Relaxed structures: In2GaAlSb4

Films of In2GaAlSb4 with (010) faces were cut to different thicknesses. Each has the bulk's composition, and bare surfaces. Indices refer to the conventional cell of the ordered crystal (Cm). The in-plane lattice was held at the bulk's, and all atoms relaxed.

The (010) surface of In2GaAlSb4 (Cm), 4.5 Å film, relaxed in PBE (VASP):
16
Lattice="7.8838 0.0001 0 -2.6021 14.8285 0 0 0 15.2701" pbc="T T F"
Sb 4.273 8.36 6.113
Sb 1.432 12.114 6.109
Sb 1.419 1.19 6.272
Sb 6.868 4.849 6.287
In 3.789 10.946 7.228
Al 6.414 7.29 7.332
In 1.107 14.669 7.344
Ga 1.087 3.605 7.406
In 2.408 7.254 7.926
Ga -0.214 11.019 7.864
Al 5.113 14.704 7.938
In 5.09 3.532 8.042
Sb 0.118 8.604 8.998
Sb 5.567 12.263 8.983
Sb 5.574 0.945 9.157
Sb 2.733 4.7 9.161

The (010) surface of In2GaAlSb4 (Cm), 6.8 Å film, relaxed in PBE (VASP):
24
Lattice="7.8838 0.0001 0 -2.6021 14.8285 0 0 0 17.5401" pbc="T T F"
Sb 6.663 4.735 6.201
Sb 4.092 8.215 6.168
Sb 1.116 1.006 6.299
Sb 1.184 11.89 6.273
In 3.818 10.96 6.9
In 1.051 14.671 6.914
Ga 1.058 3.589 7.002
Al 6.449 7.279 7.023
Al 0.247 0.21 8.77
Sb 5.518 1.008 8.77
In 5.562 3.909 8.77
Sb 2.761 4.698 8.77
In 2.948 7.585 8.77
Sb 0.178 8.546 8.77
Ga 0.246 11.309 8.77
Sb 5.566 12.284 8.77
Ga 1.058 3.589 10.538
Al 6.449 7.279 10.517
In 3.818 10.96 10.64
In 1.051 14.671 10.626
Sb 1.116 1.006 11.241
Sb 6.663 4.735 11.339
Sb 1.184 11.89 11.267
Sb 4.092 8.215 11.372

The (010) surface of In2GaAlSb4 (Cm), 9.1 Å film, relaxed in PBE (VASP):
32
Lattice="7.8838 0.0001 0 -2.6021 14.8285 0 0 0 19.8102" pbc="T T F"
Sb 4.071 8.209 6.126
Sb 6.687 4.744 6.17
Sb 1.179 11.887 6.237
Sb 1.158 1.015 6.255
In 3.749 10.906 7.011
In 1.023 14.626 7.04
Ga 1.015 3.552 7.113
Al 6.362 7.234 7.122
Al 0.184 0.142 8.627
In 5.444 3.842 8.613
In 2.771 7.501 8.603
Ga 0.121 11.21 8.629
Sb 5.494 0.972 8.829
Sb 5.5 12.246 8.813
Sb 2.679 4.639 8.896
Sb 0.059 8.49 8.885
Sb 1.36 1.075 10.925
Sb 1.378 12.053 10.914
Sb 6.801 4.832 10.997
Sb 4.193 8.386 10.981
In 4.072 0.086 11.207
Ga 1.422 3.796 11.182
Al -1.117 7.556 11.183
In 4.143 11.257 11.197
Ga -0.286 10.966 12.697
Al 5.061 14.648 12.689
In 5.051 3.491 12.799
In 2.324 7.212 12.77
Sb 2.48 4.473 13.574
Sb -0.143 8.43 13.555
Sb 5.386 12.158 13.641
Sb 5.372 0.795 13.684

The (010) surface of In2GaAlSb4 (Cm), 11.4 Å film, relaxed in PBE (VASP):
40
Lattice="7.8838 0.0001 0 -2.6021 14.8285 0 0 0 22.0803" pbc="T T F"
Sb 4.04 8.18 6.143
Sb 6.644 4.719 6.177
Sb 1.092 0.977 6.315
Sb 1.138 11.842 6.304
In 3.736 10.885 6.982
In 0.975 14.595 7.01
Ga 0.981 3.536 7.083
Al 6.35 7.223 7.09
In 5.432 3.835 8.649
Al 0.149 0.132 8.714
Sb 5.464 0.967 8.744
In 2.779 7.493 8.653
Ga 0.12 11.205 8.731
Sb 2.67 4.632 8.826
Sb 0.067 8.484 8.821
Sb 5.499 12.239 8.751
In 3.992 0.068 11.04
Sb 1.277 1.038 11.04
Ga 1.374 3.756 11.04
Sb 6.752 4.791 11.04
Al -1.145 7.505 11.04
Sb 4.161 8.345 11.04
In 4.092 11.216 11.04
Sb 1.324 12.017 11.04
Sb 5.464 0.967 13.337
Sb 2.67 4.632 13.254
Sb 0.067 8.484 13.259
Ga 0.12 11.205 13.349
Sb 5.499 12.239 13.329
Al 0.149 0.132 13.366
In 5.432 3.835 13.431
In 2.779 7.493 13.427
Ga 0.981 3.536 14.997
Al 6.35 7.223 14.99
In 3.736 10.885 15.099
In 0.975 14.595 15.07
Sb 1.092 0.977 15.766
Sb 1.138 11.842 15.777
Sb 6.644 4.719 15.903
Sb 4.04 8.18 15.938
